Relaxed structures: Y2Se2HI

In Y2Se2HI, one Se atom in 8 (10-fold site) was replaced by S, As or Br. All runs used one cell of 24 atoms, in which the atoms and the lattice relaxed.

S substituting for Se (10-fold site) in Y2Se2HI (Pmm2), 1 in 8, relaxed in PBEsol (Quantum ESPRESSO):
{"group": "Fmm2", "cell": {"a": 7.704, "b": 15.001, "c": 19.157}, "sites": [["H", "16e", 0.2486, 0.1249, 0.0366], ["I", "8b", 0.25, 0.25, 0.3064], ["I", "8d", 0.2496, 0, 0.8054], ["S", "4a", 0, 0, 0.9769], ["Se", "4a", 0, 0, 0.4788], ["Se", "8c", 0, 0.1243, 0.6529], ["Se", "8c", 0, 0.1247, 0.1534], ["Se", "8c", 0, 0.2491, 0.4791], ["Y", "8b", 0.25, 0.25, 0.1002], ["Y", "8d", 0.2479, 0, 0.0987], ["Y", "16e", 0.2458, 0.1237, 0.9264]]}

As substituting for Se (10-fold site) in Y2Se2HI (Pmm2), 1 in 8, spin-polarized, relaxed in PBEsol (Quantum ESPRESSO):
{"group": "Fmm2", "cell": {"a": 7.792, "b": 15.15, "c": 18.662}, "sites": [["As", "4a", 0, 0, 0.9763], ["H", "16e", 0.2484, 0.1254, 0.539], ["I", "8b", 0.25, 0.25, 0.3015], ["I", "8d", 0.2495, 0, 0.301], ["Se", "4a", 0, 0, 0.4778], ["Se", "8c", 0, 0.1237, 0.1537], ["Se", "8c", 0, 0.1256, 0.655], ["Se", "8c", 0, 0.2496, 0.479], ["Y", "8b", 0.25, 0.25, 0.1023], ["Y", "8d", 0.2475, 0, 0.6014], ["Y", "16e", 0.2487, 0.1247, 0.9256]]}

Br substituting for Se (10-fold site) in Y2Se2HI (Pmm2), 1 in 8, relaxed in PBEsol (Quantum ESPRESSO):
{"group": "Fmm2", "cell": {"a": 7.764, "b": 15.049, "c": 19.126}, "sites": [["Br", "4a", 0, 0, 0.9786], ["H", "16e", 0.2498, 0.1236, 0.5369], ["I", "8b", 0.25, 0.25, 0.3036], ["I", "8d", 0.2481, 0, 0.8062], ["Se", "4a", 0, 0, 0.4793], ["Se", "8c", 0, 0.1241, 0.152], ["Se", "8c", 0, 0.1263, 0.6542], ["Se", "8c", 0, 0.2473, 0.9781], ["Y", "8b", 0.25, 0.25, 0.0992], ["Y", "8d", 0.2436, 0, 0.603], ["Y", "16e", 0.2423, 0.1276, 0.4254]]}
